Crystal record: HfFeIr2CoNiGa2 (I212121)

This crystal was built from HfFeIr2Co2Ga2 (P-4m2) by replacing 50% of the Co by Ni in an ordered pattern.

Structure relaxed by PBEsol in the program VASP. Also run on that structure: r2SCAN (GPAW). Relaxed separately: the machine-learned potential MACE-MPA-0.

Computing times, on virtual CPUs of a shared Intel Xeon server
Method | k-points | One run
PBEsol (VASP) | 6×6×6 | not given
r2SCAN (GPAW) | 6×6×6 | 53 min on 8 CPUs
MACE-MPA-0 | n/a | under 1 s on 1 CPU
PBEsol+DMFT (w2dynamics) | 6×6×6 | not given
One run is the wall time to compute the 16-atom cell from scratch, at fixed geometry with those k-points, plus any analysis of its bands, orbitals and charges, which differs between methods. DMFT's k-points and times are for primitive cells, which can have fewer atoms, and one run covers its bands and all the iterations of its loop.

The density of states is a broadened average over interpolated bands, and can be 20% or more from the value at the Fermi level itself. The spins were started parallel, and another order may lie lower.

{"space_group": "I212121 (No. 24)", "abc_angstrom": [5.61, 5.615, 13.588], "angles": [90, 90, 90], "sites": [["Fe", "4b", 0.25, 0.0064, 0], ["Ni", "4c", 0, 0.25, 0.6117], ["Co", "4c", 0, 0.25, 0.1125], ["Ga", "4a", 0.2501, 0, 0.25], ["Ga", "4b", 0.25, 0.4962, 0], ["Hf", "4a", 0.7548, 0, 0.25], ["Ir", "4c", 0, 0.25, 0.3831], ["Ir", "4c", 0, 0.25, 0.8794]]}

Formation energy (eV/atom): PBEsol gives −0.466, MACE-MPA-0 gives −0.444
Spin moment per atom (μB): PBEsol gives 0.41, r2SCAN gives 0.51
Volume per atom (Å³): PBEsol gives 13.38, MACE-MPA-0 gives 14.06
Bulk modulus (GPa): MACE-MPA-0 gives 199
Density of states within 0.4 eV of E_F (states/eV per atom): PBEsol gives 0.58, r2SCAN gives 0.45

It has no band gap in PBEsol. Dynamical mean-field theory (PBEsol+DMFT in w2dynamics; U = 7.3 eV and J = 0.88 eV on Co d; U = 6.6 eV and J = 0.82 eV on Fe d; U = 8.5 eV and J = 0.93 eV on Ni d) describes the paramagnet at 600 K. Such results depend on U and J. The paramagnet is a bad metal, in which d electrons of Fe scatter too strongly to form quasiparticles, so it has no mass enhancement. It has unscreened d moments of up to 2.4 μB.

At 0 K, MACE-MPA-0 finds no imaginary vibration in a supercell of 64 atoms. Its PBEsol energy of mixing from HfFeIr2Co2Ga2 and HfFeIr2Ni2Ga2 in the P-4m2 structure is −4 meV/atom.